Relaxed structures: InGa4As3Sb2

In InGa4As3Sb2, every Sb atom was replaced by P or Bi. Each began in the structure of InGa4As3Sb2, and the atoms and the lattice relaxed within its symmetry.

InGa4As3Sb2 (R3m), relaxed in PBEsol (VASP):
{"group": "R3m", "cell": {"a": 4.196, "c": 51.437}, "sites": [["As", "3a", 0, 0, 0.1531], ["As", "3a", 0, 0, 0.5484], ["As", "3a", 0, 0, 0.7501], ["Ga", "3a", 0, 0, 0.2007], ["Ga", "3a", 0, 0, 0.4024], ["Ga", "3a", 0, 0, 0.5961], ["Ga", "3a", 0, 0, 0.9991], ["In", "3a", 0, 0, 0.8014], ["Sb", "3a", 0, 0, 0.3508], ["Sb", "3a", 0, 0, 0.9479]]}

InGa4As3P2 (R3m), relaxed in r2SCAN (VASP):
{"group": "R3m", "cell": {"a": 4.004, "c": 49.297}, "sites": [["As", "3a", 0, 0, 0.2546], ["As", "3a", 0, 0, 0.4469], ["As", "3a", 0, 0, 0.8462], ["Ga", "3a", 0, 0, 0.0009], ["Ga", "3a", 0, 0, 0.3971], ["Ga", "3a", 0, 0, 0.6047], ["Ga", "3a", 0, 0, 0.7968], ["In", "3a", 0, 0, 0.2013], ["P", "3a", 0, 0, 0.0489], ["P", "3a", 0, 0, 0.6526]]}

InGa4As3P2 (R3m), relaxed in PBEsol (VASP):
{"group": "R3m", "cell": {"a": 3.995, "c": 49.199}, "sites": [["As", "3a", 0, 0, 0.2546], ["As", "3a", 0, 0, 0.4468], ["As", "3a", 0, 0, 0.8462], ["Ga", "3a", 0, 0, 0.0009], ["Ga", "3a", 0, 0, 0.3969], ["Ga", "3a", 0, 0, 0.6048], ["Ga", "3a", 0, 0, 0.7968], ["In", "3a", 0, 0, 0.2014], ["P", "3a", 0, 0, 0.0489], ["P", "3a", 0, 0, 0.6527]]}

InGa4As3Bi2 (R3m), relaxed in r2SCAN (VASP):
{"group": "R3m", "cell": {"a": 4.265, "c": 52.381}, "sites": [["As", "3a", 0, 0, 0.2485], ["As", "3a", 0, 0, 0.4529], ["As", "3a", 0, 0, 0.847], ["Bi", "3a", 0, 0, 0.0529], ["Bi", "3a", 0, 0, 0.648], ["Ga", "3a", 0, 0, 0.001], ["Ga", "3a", 0, 0, 0.4061], ["Ga", "3a", 0, 0, 0.5956], ["Ga", "3a", 0, 0, 0.8001], ["In", "3a", 0, 0, 0.1978]]}

InGa4As3Bi2 (R3m), relaxed in PBEsol (VASP):
{"group": "R3m", "cell": {"a": 4.248, "c": 52.4}, "sites": [["As", "3a", 0, 0, 0.2485], ["As", "3a", 0, 0, 0.4531], ["As", "3a", 0, 0, 0.8471], ["Bi", "3a", 0, 0, 0.0528], ["Bi", "3a", 0, 0, 0.6477], ["Ga", "3a", 0, 0, 0.0011], ["Ga", "3a", 0, 0, 0.4064], ["Ga", "3a", 0, 0, 0.5953], ["Ga", "3a", 0, 0, 0.8002], ["In", "3a", 0, 0, 0.1979]]}

InGa4As3Bi2 (R3m), held on the lattice of InGa4As3Sb2, relaxed in r2SCAN (VASP):
{"group": "R3m", "cell": {"a": 4.207, "c": 51.572}, "sites": [["As", "3a", 0, 0, 0.2487], ["As", "3a", 0, 0, 0.4531], ["As", "3a", 0, 0, 0.847], ["Bi", "3a", 0, 0, 0.0528], ["Bi", "3a", 0, 0, 0.6479], ["Ga", "3a", 0, 0, 0.001], ["Ga", "3a", 0, 0, 0.4062], ["Ga", "3a", 0, 0, 0.5955], ["Ga", "3a", 0, 0, 0.8], ["In", "3a", 0, 0, 0.1979]]}

InGa4As3Bi2 (R3m), held on the lattice of InGa4As3Sb2, relaxed in PBEsol (VASP):
{"group": "R3m", "cell": {"a": 4.196, "c": 51.436}, "sites": [["As", "3a", 0, 0, 0.2487], ["As", "3a", 0, 0, 0.4533], ["As", "3a", 0, 0, 0.8471], ["Bi", "3a", 0, 0, 0.0528], ["Bi", "3a", 0, 0, 0.6477], ["Ga", "3a", 0, 0, 0.001], ["Ga", "3a", 0, 0, 0.4063], ["Ga", "3a", 0, 0, 0.5952], ["Ga", "3a", 0, 0, 0.8], ["In", "3a", 0, 0, 0.1979]]}
